Relaxed structures: LiOH

In LiOH, a fraction x of the O atoms was replaced by S. Every composition used one cell of 12 atoms with 4 of these sites, and the atoms and the lattice relaxed.

LiOH (Ama2), relaxed in r2SCAN (our DFT code):
{"group": "Ama2", "cell": {"a": 5.062, "b": 4.277, "c": 4.252}, "sites": [["H", "4b", 0.25, 0.4367, 0.0605], ["Li", "4a", 0, 0, 0.9981], ["O", "4b", 0.25, 0.2744, 0.2195]]}

LiOH (Ama2), relaxed in N12 (VASP):
{"group": "Ama2", "cell": {"a": 5.078, "b": 4.244, "c": 4.219}, "sites": [["H", "4b", 0.25, 0.4397, 0.0596], ["Li", "4a", 0, 0, 0.0002], ["O", "4b", 0.25, 0.2769, 0.2183]]}

LiOH (Ama2), relaxed in r2SCAN+rVV10 (our DFT code):
{"group": "Ama2", "cell": {"a": 5.044, "b": 4.258, "c": 4.229}, "sites": [["H", "4b", 0.25, 0.438, 0.0597], ["Li", "4a", 0, 0, 0.9987], ["O", "4b", 0.25, 0.2748, 0.2197]]}

LiOH (Ama2), relaxed in PBE0 (our DFT code):
{"group": "Ama2", "cell": {"a": 5.075, "b": 4.284, "c": 4.263}, "sites": [["H", "4b", 0.25, 0.4355, 0.061], ["Li", "4a", 0, 0, 0.9979], ["O", "4b", 0.25, 0.274, 0.2191]]}

LiOH (Ama2), relaxed in PBEsol+D3(BJ) (SIESTA):
{"group": "Ama2", "cell": {"a": 5.136, "b": 4.144, "c": 4.12}, "sites": [["H", "4b", 0.25, 0.4512, 0.0537], ["Li", "4a", 0, 0, 0.003], ["O", "4b", 0.25, 0.2777, 0.2214]]}

Li4SO3H4 (Pm), relaxed in r2SCAN (our DFT code):
{"group": "Pm", "cell": {"a": 4.662, "b": 5.253, "c": 4.7, "beta": 96.4}, "sites": [["H", "1a", 0.0161, 0, 0.5159], ["H", "1a", 0.5697, 0, 0.0727], ["H", "1b", 0.3794, 0.5, 0.0389], ["H", "1b", 0.9597, 0.5, 0.6317], ["Li", "2c", 0.5428, 0.267, 0.4599], ["Li", "2c", 0.9724, 0.2613, 0.0317], ["O", "1a", 0.7352, 0, 0.2164], ["O", "1b", 0.2844, 0.5, 0.2118], ["O", "1b", 0.7827, 0.5, 0.7217], ["S", "1a", 0.2424, 0, 0.7201]]}

Li4SO3H4 (Pm), relaxed in PBE0 (our DFT code):
{"group": "Pm", "cell": {"a": 4.679, "b": 5.259, "c": 4.705, "beta": 96.58}, "sites": [["H", "1a", 0.0182, 0, 0.5138], ["H", "1a", 0.5728, 0, 0.0714], ["H", "1b", 0.3782, 0.5, 0.0408], ["H", "1b", 0.9574, 0.5, 0.6313], ["Li", "2c", 0.5421, 0.2672, 0.4607], ["Li", "2c", 0.9726, 0.2614, 0.0317], ["O", "1a", 0.736, 0, 0.2163], ["O", "1b", 0.2833, 0.5, 0.2123], ["O", "1b", 0.7825, 0.5, 0.7217], ["S", "1a", 0.2421, 0, 0.7202]]}

Li4SO3H4 (Pm), relaxed in PBEsol+D3(BJ) (SIESTA):
{"group": "Pm", "cell": {"a": 4.464, "b": 5.286, "c": 4.623, "beta": 96.52}, "sites": [["H", "1a", 0.5457, 0, 0.0787], ["H", "1a", 0.9864, 0, 0.5105], ["H", "1b", 0.4, 0.5, 0.026], ["H", "1b", 0.9774, 0.5, 0.6381], ["Li", "2c", 0.5454, 0.2677, 0.4619], ["Li", "2c", 0.9726, 0.2611, 0.0347], ["O", "1a", 0.734, 0, 0.2181], ["O", "1b", 0.2952, 0.5, 0.2046], ["O", "1b", 0.7843, 0.5, 0.7258], ["S", "1a", 0.241, 0, 0.7174]]}

Li2SOH2 (Pmn21), relaxed in HSE06 (our DFT code):
{"group": "Pmn2_1", "cell": {"a": 5.507, "b": 4.724, "c": 5.122}, "sites": [["H", "2a", 0, 0.2187, 0.1421], ["H", "2a", 0, 0.6571, 0.4936], ["Li", "4b", 0.2473, 0.845, 0.9913], ["O", "2a", 0, 0.0317, 0.2176], ["S", "2a", 0, 0.5141, 0.7202]]}

Li2SOH2 (Pmn21), relaxed in r2SCAN (our DFT code):
{"group": "Pmn2_1", "cell": {"a": 5.525, "b": 4.629, "c": 5.167}, "sites": [["H", "2a", 0, 0.2277, 0.1476], ["H", "2a", 0, 0.6563, 0.494], ["Li", "4b", 0.2471, 0.8507, 0.989], ["O", "2a", 0, 0.0334, 0.2167], ["S", "2a", 0, 0.5121, 0.7199]]}

Li2SOH2 (Pmn21), relaxed in N12 (VASP):
{"group": "Pmn2_1", "cell": {"a": 5.479, "b": 4.644, "c": 5.079}, "sites": [["H", "2a", 0, 0.2249, 0.1422], ["H", "2a", 0, 0.6591, 0.4944], ["Li", "4b", 0.2478, 0.8462, 0.9916], ["O", "2a", 0, 0.0349, 0.2166], ["S", "2a", 0, 0.5151, 0.7197]]}

Li2SOH2 (Pmn21), relaxed in r2SCAN+rVV10 (our DFT code):
{"group": "Pmn2_1", "cell": {"a": 5.512, "b": 4.544, "c": 5.174}, "sites": [["H", "2a", 0, 0.2349, 0.1514], ["H", "2a", 0, 0.6569, 0.4936], ["Li", "4b", 0.247, 0.8554, 0.9876], ["O", "2a", 0, 0.035, 0.2162], ["S", "2a", 0, 0.5106, 0.7199]]}

Li2SOH2 (Pmn21), relaxed in PBE0 (our DFT code):
{"group": "Pmn2_1", "cell": {"a": 5.507, "b": 4.712, "c": 5.124}, "sites": [["H", "2a", 0, 0.2199, 0.1428], ["H", "2a", 0, 0.6572, 0.4934], ["Li", "4b", 0.2473, 0.8458, 0.9912], ["O", "2a", 0, 0.032, 0.2175], ["S", "2a", 0, 0.5141, 0.72]]}

Li4S3OH4 (Pm), relaxed in r2SCAN (our DFT code):
{"group": "Pm", "cell": {"a": 5.271, "b": 5.779, "c": 5.293, "beta": 93.37}, "sites": [["H", "1a", 0.444, 0, 0.0664], ["H", "1a", 0.9124, 0, 0.5919], ["H", "1b", 0.0047, 0.5, 0.3848], ["H", "1b", 0.3994, 0.5, 0.99], ["Li", "2c", 0.5494, 0.2316, 0.5396], ["Li", "2c", 0.9632, 0.2303, 0.9536], ["O", "1a", 0.7869, 0, 0.7184], ["S", "1a", 0.2682, 0, 0.2401], ["S", "1b", 0.2704, 0.5, 0.7639], ["S", "1b", 0.7766, 0.5, 0.2581]]}

Li4S3OH4 (Pm), relaxed in PBE0 (our DFT code):
{"group": "Pm", "cell": {"a": 5.282, "b": 5.779, "c": 5.293, "beta": 93.5}, "sites": [["H", "1a", 0.4434, 0, 0.0656], ["H", "1a", 0.9112, 0, 0.5923], ["H", "1b", 0.0028, 0.5, 0.3881], ["H", "1b", 0.4018, 0.5, 0.989], ["Li", "2c", 0.549, 0.2314, 0.5392], ["Li", "2c", 0.9634, 0.2302, 0.9536], ["O", "1a", 0.7868, 0, 0.7185], ["S", "1a", 0.2687, 0, 0.2394], ["S", "1b", 0.2712, 0.5, 0.7637], ["S", "1b", 0.777, 0.5, 0.2579]]}

LiSH (Ama2), relaxed in r2SCAN+rVV10 (our DFT code):
{"group": "Ama2", "cell": {"a": 6.068, "b": 5.546, "c": 5.496}, "sites": [["H", "4b", 0.25, 0.4333, 0.0539], ["Li", "4a", 0, 0, 0.9951], ["S", "4b", 0.25, 0.2638, 0.2291]]}

LiSH (Ama2), relaxed in PBE0 (our DFT code):
{"group": "Ama2", "cell": {"a": 6.118, "b": 5.572, "c": 5.541}, "sites": [["H", "4b", 0.25, 0.4327, 0.0557], ["Li", "4a", 0, 0, 0.9942], ["S", "4b", 0.25, 0.2635, 0.2282]]}

LiSH (Ama2), relaxed in PBEsol+D3(BJ) (SIESTA) (doubtful: it relaxed to a cell whose proportions differ from the given one's by over 8%):
{"group": "Ama2", "cell": {"a": 6.189, "b": 5.67, "c": 4.932}, "sites": [["H", "4b", 0.25, 0.4157, 0.0198], ["Li", "4a", 0, 0, 0.0148], ["S", "4b", 0.25, 0.267, 0.2436]]}
